Computed properties of Sr8Sb3As (Amm2)

This crystal was derived from Sr2Sb (I4/mmm) by replacing 25% of the Sb by As in an ordered pattern.

Method
We optimised the atoms and lattice with plane-wave r2SCAN in our DFT code, keeping the symmetry. For comparison we relaxed it with PBEsol (our DFT code), the machine-learned potential MACE-MPA-0 and the hybrid HSEsol (our DFT code).

Computing times, on virtual CPUs of a shared AMD EPYC server
Method | k-points | One run
r2SCAN (our DFT code) | 4×4×4 | 2 min on 1 CPU
PBEsol (our DFT code) | 4×4×4 | 66 s on 1 CPU
rSCAN (VASP) | 4×4×4 | not given
HSE06 (VASP) | 2×2×2 | not given
HSEsol (our DFT code) | 3×3×3 | 93 s on 2 CPUs
MACE-MPA-0 | n/a | under 1 s on 1 CPU
One run is the wall time to compute the 12-atom cell from scratch, at fixed geometry with those k-points, plus any analysis of its bands, orbitals and charges, which differs between methods. Semilocal runs correct the energies, forces and stresses of HSEsol (our DFT code) for a coarse k-mesh, and a single run's time leaves them out.

HSEsol is HSE06's screened hybrid on PBEsol in place of PBE.

Structure
Orthorhombic, Amm2 (No. 38), with a = 7.080 Å, b = 7.080 Å, c = 17.559 Å
Sr 8f (0.246, 0.252, 0.0024), 2a (0, 0, 0.8148), 2b (1/2, 0, 0.3244), 2b (1/2, 0, 0.6773), 2a (0, 0, 0.1770)
As 2a (0, 0, 0.6308)
Sb 2b (1/2, 0, 0.1366), 2b (1/2, 0, 0.8653), 2a (0, 0, 0.3643)

Properties
Formation energy (eV/atom): r2SCAN gives −1.046, PBEsol gives −0.879, MACE-MPA-0 gives −0.836
Volume per atom (Å³): r2SCAN gives 36.68, PBEsol gives 35.00, MACE-MPA-0 gives 36.78, HSEsol gives 35.31
Bulk modulus (GPa): PBEsol gives 31, MACE-MPA-0 gives 28
Shear modulus (GPa): PBEsol gives 21, MACE-MPA-0 gives 18
Debye temperature from elasticity (K): PBEsol gives 219, MACE-MPA-0 gives 202

It has no band gap in r2SCAN.

Stability
At 0 K, r2SCAN finds no imaginary vibration at the zone centre. Its r2SCAN energy of mixing from Sr2Sb and Sr2As in the I4/mmm structure is +8 meV/atom.